Relaxed structures: AuAgIn

Films of AuAgIn were cut with (001) or (100) faces. Each has the bulk's composition, and bare surfaces. The in-plane lattice was held at the bulk's, and all atoms relaxed.

AuAgIn (P4/nmm), relaxed in PBEsol (Quantum ESPRESSO):
{"group": "P4/nmm", "origin": 2, "cell": {"a": 3.57, "c": 8.739}, "sites": [["Ag", "2c", 0.25, 0.25, 0.9221], ["Au", "2c", 0.25, 0.25, 0.5864], ["In", "2c", 0.25, 0.25, 0.2533]]}

The (001) surface of AuAgIn (P4/nmm), 8.7 Å film, relaxed in r2SCAN (VASP):
6
Lattice="3.6412 0 0 0 3.6412 0 0 0 20.2311" pbc="T T F"
Au 0 1.821 6.694
In 1.821 0 7.708
Ag 0 1.821 9.599
Ag 1.821 0 10.633
In 0 1.821 12.523
Au 1.821 0 13.537

The (001) surface of AuAgIn (P4/nmm), 8.7 Å film, relaxed in PBEsol (Quantum ESPRESSO):
6
Lattice="3.5696 0 0 0 3.5696 0 0 0 20.2311" pbc="T T F"
Au 0 1.785 6.669
In 1.785 0 7.768
Ag 0 1.785 9.552
Ag 1.785 0 10.68
In 0 1.785 12.463
Au 1.785 0 13.562

The (100) surface of AuAgIn (P4/nmm), 8.9 Å film, relaxed in r2SCAN (VASP):
15
Lattice="3.6412 0 0 0 8.7479 0 0 0 20.1466" pbc="T T F"
In 0 2.265 6.466
Au 0 5.141 6.578
Ag 0 8.055 6.564
In 1.821 6.51 8.207
Ag 1.821 0.677 8.272
Au 1.821 3.56 8.289
In 0 2.216 10.073
Au 0 5.199 10.073
Ag 0 8.071 10.073
Ag 1.821 0.677 11.874
Au 1.821 3.56 11.857
In 1.821 6.51 11.94
Au 0 5.141 13.568
Ag 0 8.055 13.583
In 0 2.265 13.681

The (100) surface of AuAgIn (P4/nmm), 8.9 Å film, relaxed in PBEsol (Quantum ESPRESSO):
15
Lattice="3.5696 0 0 0 8.7399 0 0 0 20.1466" pbc="T T F"
In 0 2.244 6.529
Ag 0 8.036 6.62
Au 0 5.115 6.662
Ag 1.785 0.696 8.296
Au 1.785 3.582 8.336
In 1.785 6.534 8.25
In 0 2.193 10.073
Au 0 5.181 10.073
Ag 0 8.052 10.073
Au 1.785 3.582 11.81
Ag 1.785 0.696 11.851
In 1.785 6.534 11.896
Au 0 5.115 13.485
Ag 0 8.036 13.526
In 0 2.244 13.618
